Relaxed structures: BaIr2In5

Films of BaIr2In5 were cut with (010) or (100) faces. Each has the bulk's composition, and bare surfaces. Indices refer to the conventional cell of the ordered crystal (Immm). The in-plane lattice was held at the bulk's, and all atoms relaxed.

BaIr2In5 (Immm), relaxed in PBEsol:
{"group": "Immm", "cell": {"a": 4.341, "b": 7.837, "c": 11.112}, "sites": [["Ba", "2a", 0, 0, 0], ["In", "2d", 0, 0.5, 0], ["In", "8l", 0, 0.1981, 0.3441], ["Ir", "4j", 0, 0.5, 0.2322]]}

The (010) surface of BaIr2In5 (Immm), 11.8 Å film, relaxed in r2SCAN:
24
Lattice="11.2567 0 0 0 4.4255 0 0 0 23.9409" pbc="T T F"
In 2.51 2.213 6.601
In 8.747 2.213 6.601
In 0 0 7.566
Ir 2.536 0 8.018
Ir 8.721 0 8.018
Ba 5.628 2.213 8.208
In 1.615 2.213 9.634
In 9.642 2.213 9.634
In 3.712 0 10.415
In 7.545 0 10.415
Ba 0 0 11.97
Ir 3.033 2.213 11.97
In 5.628 2.213 11.97
Ir 8.224 2.213 11.97
In 3.712 0 13.526
In 7.545 0 13.526
In 1.615 2.213 14.307
In 9.642 2.213 14.307
Ba 5.628 2.213 15.733
Ir 2.536 0 15.923
Ir 8.721 0 15.923
In 0 0 16.375
In 2.51 2.213 17.34
In 8.747 2.213 17.34

The (010) surface of BaIr2In5 (Immm), 11.8 Å film, relaxed in PBEsol:
24
Lattice="11.1117 0 0 0 4.3409 0 0 0 23.9409" pbc="T T F"
In 2.473 2.17 6.556
In 8.639 2.17 6.556
In 0 0 7.577
Ir 2.545 0 8.016
Ir 8.567 0 8.016
Ba 5.556 2.17 8.218
In 1.587 2.17 9.617
In 9.524 2.17 9.617
In 3.709 0 10.414
In 7.403 0 10.414
Ba 0 0 11.97
Ir 2.957 2.17 11.97
In 5.556 2.17 11.97
Ir 8.155 2.17 11.97
In 3.709 0 13.527
In 7.403 0 13.527
In 1.587 2.17 14.324
In 9.524 2.17 14.324
Ba 5.556 2.17 15.723
Ir 2.545 0 15.925
Ir 8.567 0 15.925
In 0 0 16.363
In 2.473 2.17 17.385
In 8.639 2.17 17.385

The (100) surface of BaIr2In5 (Immm), 10.9 Å film, relaxed in r2SCAN:
40
Lattice="7.8308 0 0 0 11.2567 0 0 0 21.6832" pbc="T T F"
In 0 5.628 6.083
In 2.284 1.749 6.467
In 5.547 1.749 6.467
Ba 3.915 5.628 6.472
In 2.284 9.508 6.467
In 5.547 9.508 6.467
Ir 0 3.099 6.654
Ir 0 8.157 6.654
Ba 0 0 8.648
Ir 3.915 2.606 8.62
Ir 3.915 8.65 8.62
In 3.915 0 8.662
In 1.568 3.939 8.66
In 6.263 3.939 8.66
In 1.568 7.318 8.66
In 6.263 7.318 8.66
In 2.376 1.805 10.842
In 5.455 1.805 10.842
Ir 0 3.035 10.842
In 0 5.628 10.842
Ba 3.915 5.628 10.842
Ir 0 8.222 10.842
In 2.376 9.451 10.842
In 5.455 9.451 10.842
Ba 0 0 13.035
In 3.915 0 13.021
In 1.568 3.939 13.023
In 6.263 3.939 13.023
In 1.568 7.318 13.023
In 6.263 7.318 13.023
Ir 3.915 2.606 13.064
Ir 3.915 8.65 13.064
Ir 0 3.099 15.03
Ir 0 8.157 15.03
In 2.284 1.749 15.216
In 5.547 1.749 15.216
Ba 3.915 5.628 15.212
In 2.284 9.508 15.216
In 5.547 9.508 15.216
In 0 5.628 15.6

The (100) surface of BaIr2In5 (Immm), 10.9 Å film, relaxed in PBEsol:
40
Lattice="7.8368 0 0 0 11.1117 0 0 0 21.6832" pbc="T T F"
In 0 5.556 6.179
In 2.292 1.701 6.529
In 5.545 1.701 6.529
In 2.292 9.411 6.529
In 5.545 9.411 6.529
Ba 3.918 5.556 6.581
Ir 0 3.021 6.72
Ir 0 8.091 6.72
Ir 3.918 2.607 8.644
Ir 3.918 8.505 8.644
Ba 0 0 8.685
In 3.918 0 8.709
In 1.566 3.904 8.698
In 6.27 3.904 8.698
In 1.566 7.207 8.698
In 6.27 7.207 8.698
In 2.382 1.766 10.842
In 5.455 1.766 10.842
Ir 0 2.961 10.842
In 0 5.556 10.842
Ba 3.918 5.556 10.842
Ir 0 8.15 10.842
In 2.382 9.346 10.842
In 5.455 9.346 10.842
Ba 0 0 12.999
In 3.918 0 12.974
Ir 3.918 2.607 13.039
In 1.566 3.904 12.985
In 6.27 3.904 12.985
In 1.566 7.207 12.985
In 6.27 7.207 12.985
Ir 3.918 8.505 13.039
Ir 0 3.021 14.963
Ir 0 8.091 14.963
Ba 3.918 5.556 15.102
In 2.292 1.701 15.155
In 5.545 1.701 15.155
In 2.292 9.411 15.155
In 5.545 9.411 15.155
In 0 5.556 15.504
